Relaxed structures: FeCo3

Films of FeCo3 with (001) faces were cut to different thicknesses. Each has the bulk's composition, and bare surfaces. Indices refer to the conventional cell of the ordered crystal (C2/c). On the cubic axes of the simpler crystal in which Fe and Co aren't told apart, (001) is of the type {111}. The in-plane lattice was held at the bulk's, and all atoms relaxed.

The (001) surface of FeCo3 (C2/c), 4.0 Å film, spin-polarized, relaxed in PBEsol (VASP):
8
Lattice="4.9237 -0.0002 0 -2.4601 4.2651 0 0 0 15.0693" pbc="T T F"
Fe 1.26 2.866 6.497
Co 0.007 0.734 6.581
Co 2.466 0.719 6.601
Co -1.212 2.846 6.581
Co 2.434 2.136 8.488
Co 1.215 4.248 8.488
Co -1.244 4.263 8.468
Fe -0.038 2.116 8.572

The (001) surface of FeCo3 (C2/c), 6.1 Å film, spin-polarized, relaxed in PBEsol (VASP):
12
Lattice="4.9237 -0.0002 0 -2.4601 4.2651 0 0 0 17.0865" pbc="T T F"
Fe 1.242 2.855 6.489
Co -0.004 0.716 6.573
Co 2.463 0.718 6.59
Co -1.232 2.851 6.559
Fe -0.016 2.122 8.543
Co 2.452 2.127 8.54
Co -1.244 4.262 8.546
Co 1.22 4.261 8.543
Co 1.223 1.433 10.527
Co 3.684 1.43 10.514
Co 2.454 3.568 10.496
Fe -0.01 3.578 10.597

The (001) surface of FeCo3 (C2/c), 8.1 Å film, spin-polarized, relaxed in PBEsol (VASP):
16
Lattice="4.9237 -0.0002 0 -2.4601 4.2651 0 0 0 19.1036" pbc="T T F"
Fe 1.247 2.86 6.485
Co 0.001 0.714 6.567
Co 2.459 0.719 6.608
Co -1.233 2.849 6.572
Co 1.219 0 8.528
Co 3.693 0.005 8.536
Fe -0.006 2.121 8.534
Co 2.458 2.129 8.554
Co 2.446 3.569 10.55
Co 1.222 1.434 10.576
Co 3.672 1.429 10.568
Fe -0.013 3.578 10.57
Co -0.018 0.715 12.496
Co 2.44 0.72 12.536
Co 1.214 2.85 12.532
Fe -1.266 2.839 12.619
